Relaxed structures: Sn2TiO4

In Sn2TiO4, every Ti atom was replaced by Mn or Hf. Each began in the structure of Sn2TiO4, and the atoms and the lattice relaxed within its symmetry.

Sn2MnO4 (P42/mbc), spin-polarized, not the ground state, unstable to distortion according to a learned potential, relaxed in PBEsol:
{"group": "P4_2/mbc", "cell": {"a": 8.309, "c": 5.768}, "sites": [["Mn", "4d", 0, 0.5, 0.25], ["O", "8g", 0.1612, 0.3388, 0.25], ["O", "8h", 0.0983, 0.6167, 0], ["Sn", "8h", 0.1401, 0.1587, 0]]}

Sn2MnO4 (P42/mbc), spin-polarized, not the ground state, unstable to distortion according to a learned potential, relaxed in HSE06:
{"group": "P4_2/mbc", "cell": {"a": 8.397, "c": 5.776}, "sites": [["Mn", "4d", 0, 0.5, 0.25], ["O", "8g", 0.1599, 0.3401, 0.25], ["O", "8h", 0.0983, 0.6136, 0], ["Sn", "8h", 0.1412, 0.1632, 0]]}

Sn2HfO4 (P42/mbc), relaxed in r2SCAN:
{"group": "P4_2/mbc", "cell": {"a": 8.765, "c": 6.273}, "sites": [["Hf", "4d", 0, 0.5, 0.25], ["O", "8g", 0.1691, 0.3309, 0.25], ["O", "8h", 0.1007, 0.6212, 0], ["Sn", "8h", 0.1531, 0.1673, 0]]}

Sn2HfO4 (P42/mbc), held on the lattice of Sn2TiO4, relaxed in r2SCAN:
{"group": "P4_2/mbc", "cell": {"a": 8.535, "c": 5.922}, "sites": [["Hf", "4d", 0, 0.5, 0.25], ["O", "8g", 0.1712, 0.3288, 0.25], ["O", "8h", 0.0999, 0.6332, 0], ["Sn", "8h", 0.147, 0.1572, 0]]}

Sn2HfO4 (P42/mbc), held on the lattice of Sn2TiO4, relaxed in PBEsol:
{"group": "P4_2/mbc", "cell": {"a": 8.477, "c": 5.911}, "sites": [["Hf", "4d", 0, 0.5, 0.25], ["O", "8g", 0.1718, 0.3282, 0.25], ["O", "8h", 0.0978, 0.6364, 0], ["Sn", "8h", 0.1453, 0.155, 0]]}

Sn2HfO4 (P42/mbc), held on the lattice of Sn2TiO4, relaxed in HSE06:
{"group": "P4_2/mbc", "cell": {"a": 8.539, "c": 5.913}, "sites": [["Hf", "4d", 0, 0.5, 0.25], ["O", "8g", 0.1711, 0.3289, 0.25], ["O", "8h", 0.1009, 0.632, 0], ["Sn", "8h", 0.1465, 0.158, 0]]}
